Relaxed structures: TiMo3C2N2

One point defect at a time was put into TiMo3C2N2: Mo vacancy (next to 6 N); Mo vacancy (next to 3 C and 3 N). The perfect cell has 32 atoms. Its lattice was held, and the atoms relaxed.

TiMo3C2N2 (P-6m2), relaxed in r2SCAN (VASP):
{"group": "P-6m2", "cell": {"a": 2.902, "c": 11.295}, "sites": [["C", "2i", "2/3", "1/3", 0.3726], ["Mo", "1a", 0, 0, 0], ["Mo", "2g", 0, 0, 0.2543], ["N", "2h", "1/3", "2/3", 0.1174], ["Ti", "1b", 0, 0, 0.5]]}

TiMo3C2N2 (P-6m2), relaxed in PBEsol (GPAW):
{"group": "P-6m2", "cell": {"a": 2.875, "c": 11.233}, "sites": [["C", "2i", "2/3", "1/3", 0.372], ["Mo", "1a", 0, 0, 0], ["Mo", "2g", 0, 0, 0.253], ["N", "2h", "1/3", "2/3", 0.1179], ["Ti", "1b", 0, 0, 0.5]]}

A neutral Mo vacancy (next to 6 N) in TiMo3C2N2 (P-6m2), 32-atom cell, relaxed in r2SCAN (VASP):
{"group": "P-6m2", "cell": {"a": 5.804, "c": 11.295}, "sites": [["C", "2h", "1/3", "2/3", 0.37], ["C", "6n", 0.3309, 0.1655, 0.3713], ["Mo", "2g", 0, 0, 0.238], ["Mo", "3j", 0.0038, 0.5019, 0], ["Mo", "6n", 0.5027, 0.0054, 0.2527], ["N", "2i", "2/3", "1/3", 0.1141], ["N", "6n", 0.1717, 0.3434, 0.1238], ["Ti", "1b", 0, 0, 0.5], ["Ti", "3k", 0.0017, 0.5008, 0.5]]}

A neutral Mo vacancy (next to 6 N) in TiMo3C2N2 (P-6m2), 32-atom cell, relaxed in PBEsol (GPAW):
{"group": "P-6m2", "cell": {"a": 5.75, "c": 11.233}, "sites": [["C", "2h", "1/3", "2/3", 0.3705], ["C", "6n", 0.3312, 0.1656, 0.3705], ["Mo", "2g", 0, 0, 0.2388], ["Mo", "3j", 0.004, 0.502, 0], ["Mo", "6n", 0.5007, 0.0013, 0.2512], ["N", "2i", "2/3", "1/3", 0.1145], ["N", "6n", 0.1714, 0.3428, 0.1229], ["Ti", "1b", 0, 0, 0.5], ["Ti", "3k", 0.0007, 0.5004, 0.5]]}

A neutral Mo vacancy (next to 3 C and 3 N) in TiMo3C2N2 (P-6m2), 32-atom cell, relaxed in r2SCAN (VASP):
{"group": "P3m1", "cell": {"a": 5.804, "c": 11.295}, "sites": [["C", "1b", "1/3", "2/3", 0.3696], ["C", "1b", "1/3", "2/3", 0.6315], ["C", "3d", 0.3356, 0.1678, 0.6257], ["C", "3d", 0.3507, 0.1754, 0.3736], ["Mo", "1a", 0, 0, 0.0062], ["Mo", "1a", 0, 0, 0.7404], ["Mo", "3d", 0.0046, 0.5023, 0.0011], ["Mo", "3d", 0.5053, 0.0106, 0.7469], ["Mo", "3d", 0.5129, 0.0258, 0.2585], ["N", "1c", "2/3", "1/3", 0.1185], ["N", "1c", "2/3", "1/3", 0.8849], ["N", "3d", 0.1656, 0.3313, 0.8848], ["N", "3d", 0.1708, 0.3416, 0.116], ["Ti", "1a", 0, 0, 0.4668], ["Ti", "3d", 0.0003, 0.5002, 0.5029]]}

A neutral Mo vacancy (next to 3 C and 3 N) in TiMo3C2N2 (P-6m2), 32-atom cell, relaxed in PBEsol (GPAW):
{"group": "P3m1", "cell": {"a": 5.75, "c": 11.233}, "sites": [["C", "1b", "1/3", "2/3", 0.3686], ["C", "1b", "1/3", "2/3", 0.6302], ["C", "3d", 0.3321, 0.166, 0.6261], ["C", "3d", 0.3474, 0.1737, 0.3719], ["Mo", "1a", 0, 0, 0.0066], ["Mo", "1a", 0, 0, 0.7454], ["Mo", "3d", 0.0036, 0.5018, 0.0009], ["Mo", "3d", 0.5032, 0.0065, 0.7469], ["Mo", "3d", 0.5097, 0.0194, 0.2566], ["N", "1c", "2/3", "1/3", 0.1191], ["N", "1c", "2/3", "1/3", 0.8845], ["N", "3d", 0.1657, 0.3314, 0.8843], ["N", "3d", 0.1704, 0.3409, 0.1165], ["Ti", "1a", 0, 0, 0.4841], ["Ti", "3d", 0.0023, 0.5012, 0.4995]]}
